Relaxed structures: WMoS2Se2

In strained WMoS2Se2, one S atom in 8 (next to 3 W) was replaced by Cl, I or Bi. All runs used one cell of 24 atoms, in which the atoms and the lattice normal to the strained plane relaxed.

WMoS2Se2 (P3m1), under +1.5% of biaxial strain in the (0001) plane, relaxed in PBE+D3(BJ) (GPAW):
{"group": "P3m1", "cell": {"a": 3.261, "c": 12.361}, "sites": [["Mo", "1c", "2/3", "1/3", 0.7404], ["S", "1a", 0, 0, 0.6177], ["S", "1c", "2/3", "1/3", 0.3831], ["Se", "1a", 0, 0, 0.8771], ["Se", "1c", "2/3", "1/3", 0.122], ["W", "1a", 0, 0, 0.2597]]}

Cl substituting for S (next to 3 W) in WMoS2Se2 (P3m1), under +1.5% of biaxial strain in the (0001) plane, 1 in 8, relaxed in PBE+D3(BJ) (GPAW):
{"group": "P3m1", "cell": {"a": 6.521, "c": 12.339}, "sites": [["Cl", "1a", 0, 0, 0.6113], ["Mo", "1a", 0, 0, 0.2596], ["Mo", "3d", 0.5001, 0.0002, 0.2596], ["S", "1c", "2/3", "1/3", 0.3825], ["S", "3d", 0.1668, 0.3336, 0.3823], ["S", "3d", 0.5006, 0.0012, 0.6166], ["Se", "1a", 0, 0, 0.8759], ["Se", "1c", "2/3", "1/3", 0.122], ["Se", "3d", 0.001, 0.5005, 0.8808], ["Se", "3d", 0.1666, 0.3331, 0.122], ["W", "1c", "2/3", "1/3", 0.7413], ["W", "3d", 0.1712, 0.3424, 0.7411]]}

I substituting for S (next to 3 W) in WMoS2Se2 (P3m1), under +1.5% of biaxial strain in the (0001) plane, 1 in 8, relaxed in PBE+D3(BJ) (GPAW):
{"group": "P3m1", "cell": {"a": 6.521, "c": 12.582}, "sites": [["I", "1a", 0, 0, 0.5902], ["Mo", "1a", 0, 0, 0.2565], ["Mo", "3d", 0.5003, 0.0007, 0.2558], ["S", "1c", "2/3", "1/3", 0.3772], ["S", "3d", 0.1677, 0.3354, 0.3762], ["S", "3d", 0.5004, 0.0008, 0.625], ["Se", "1a", 0, 0, 0.8776], ["Se", "1c", "2/3", "1/3", 0.121], ["Se", "3d", 0.1664, 0.3329, 0.1211], ["Se", "3d", 0.5001, 0.0003, 0.8845], ["W", "1c", "2/3", "1/3", 0.747], ["W", "3d", 0.1719, 0.3438, 0.7475]]}

Bi substituting for S (next to 3 W) in WMoS2Se2 (P3m1), under +1.5% of biaxial strain in the (0001) plane, 1 in 8, spin-polarized, relaxed in PBE+D3(BJ) (GPAW):
{"group": "P3m1", "cell": {"a": 6.521, "c": 12.675}, "sites": [["Bi", "1a", 0, 0, 0.5809], ["Mo", "1a", 0, 0, 0.2545], ["Mo", "3d", 0.5004, 0.0007, 0.2543], ["S", "1c", "2/3", "1/3", 0.3749], ["S", "3d", 0.1674, 0.3348, 0.3735], ["S", "3d", 0.5006, 0.0012, 0.6298], ["Se", "1a", 0, 0, 0.8807], ["Se", "1c", "2/3", "1/3", 0.1207], ["Se", "3d", 0.1665, 0.333, 0.1208], ["Se", "3d", 0.5006, 0.0012, 0.8845], ["W", "1c", "2/3", "1/3", 0.7491], ["W", "3d", 0.1679, 0.3357, 0.7502]]}
